Relaxed structures: Pb2SeTe

One point defect at a time was put into Pb2SeTe: Se vacancy; Te-on-Se antisite; Te-on-Pb antisite (next to 3 Se and 3 Te). The perfect cell has 32 atoms. Its lattice was held, and the atoms relaxed.

Pb2SeTe (R-3m), relaxed in PBE (VASP):
{"group": "R-3m", "cell": {"a": 4.519, "c": 44.289}, "sites": [["Pb", "3a", 0, 0, 0], ["Pb", "3b", 0, 0, 0.5], ["Pb", "6c", 0, 0, 0.2449], ["Se", "6c", 0, 0, 0.1274], ["Te", "6c", 0, 0, 0.3775]]}

A neutral Se vacancy in Pb2SeTe (R-3m), 32-atom cell, relaxed in PBE (VASP):
{"group": "R3m", "cell": {"a": 9.037, "c": 44.289}, "sites": [["Pb", "3a", 0, 0, 0.2444], ["Pb", "3a", 0, 0, 0.4996], ["Pb", "3a", 0, 0, 0.7551], ["Pb", "3a", 0, 0, 0.9999], ["Pb", "9b", 0.0039, 0.5019, 0.7563], ["Pb", "9b", 0.1667, 0.3334, 0.3336], ["Pb", "9b", 0.1677, 0.3354, 0.5775], ["Pb", "9b", 0.1698, 0.3396, 0.8321], ["Se", "3a", 0, 0, 0.871], ["Se", "9b", 0.0007, 0.5003, 0.1276], ["Se", "9b", 0.0035, 0.5017, 0.8722], ["Te", "3a", 0, 0, 0.3794], ["Te", "3a", 0, 0, 0.6229], ["Te", "9b", 0.0007, 0.5004, 0.6226], ["Te", "9b", 0.1674, 0.3349, 0.7116]]}

A neutral Te-on-Se antisite in Pb2SeTe (R-3m), 32-atom cell, relaxed in PBE (VASP):
{"group": "R3m", "cell": {"a": 9.037, "c": 44.289}, "sites": [["Pb", "3a", 0, 0, 0.2446], ["Pb", "3a", 0, 0, 0.5001], ["Pb", "3a", 0, 0, 0.7551], ["Pb", "3a", 0, 0, 0.9999], ["Pb", "9b", 0.0023, 0.5011, 0.2452], ["Pb", "9b", 0.0094, 0.5047, 0.5011], ["Pb", "9b", 0.1676, 0.3352, 0.3328], ["Pb", "9b", 0.1713, 0.3425, 0.0871], ["Se", "3a", 0, 0, 0.8747], ["Se", "9b", 0.167, 0.3339, 0.4609], ["Se", "9b", 0.167, 0.3341, 0.2062], ["Te", "3a", 0, 0, 0.1273], ["Te", "3a", 0, 0, 0.3752], ["Te", "3a", 0, 0, 0.6226], ["Te", "9b", 0, 0.5, 0.3775], ["Te", "9b", 0.1668, 0.3336, 0.956]]}

A neutral Te-on-Pb antisite (next to 3 Se and 3 Te) in Pb2SeTe (R-3m), 32-atom cell, relaxed in PBE (VASP):
32
Lattice="9.0373 0 0 4.5187 -7.8265 0 -4.5187 2.6088 -14.7629" pbc="T T T"
Pb -2.257 -1.302 -14.743
Pb 9.022 -5.225 -14.598
Te -0.047 -2.634 -12.839
Te 4.492 -2.623 -12.83
Te -2.306 1.279 -12.839
Te 2.163 1.25 -12.795
Pb 2.295 -3.891 -10.796
Pb 6.778 -3.91 -10.826
Pb 0.024 0.015 -10.767
Pb 4.52 0.001 -10.826
Se 6.847 -1.263 -9.182
Se 4.499 -5.189 -9.13
Se 9.02 -5.226 -9.147
Se 2.274 -1.334 -9.13
Pb 4.557 -2.585 -7.378
Pb 2.29 -6.469 -7.344
Pb 6.843 -6.483 -7.341
Pb 0.06 -2.607 -7.344
Se 2.481 -3.784 -5.799
Se -0.016 -0.008 -5.669
Se 6.872 -3.982 -5.597
Se 4.505 0.118 -5.597
Pb 6.77 -1.307 -3.97
Pb 4.534 -5.195 -3.931
Pb 2.285 -1.3 -3.931
Te 9.038 -5.216 -3.839
Te 11.099 -6.449 -2.144
Te 9.001 -2.814 -2.144
Te 4.5 -2.618 -1.974
Te 6.534 -6.662 -1.811
Pb 8.978 -7.821 -0.011
Pb 6.752 -3.966 -0.011
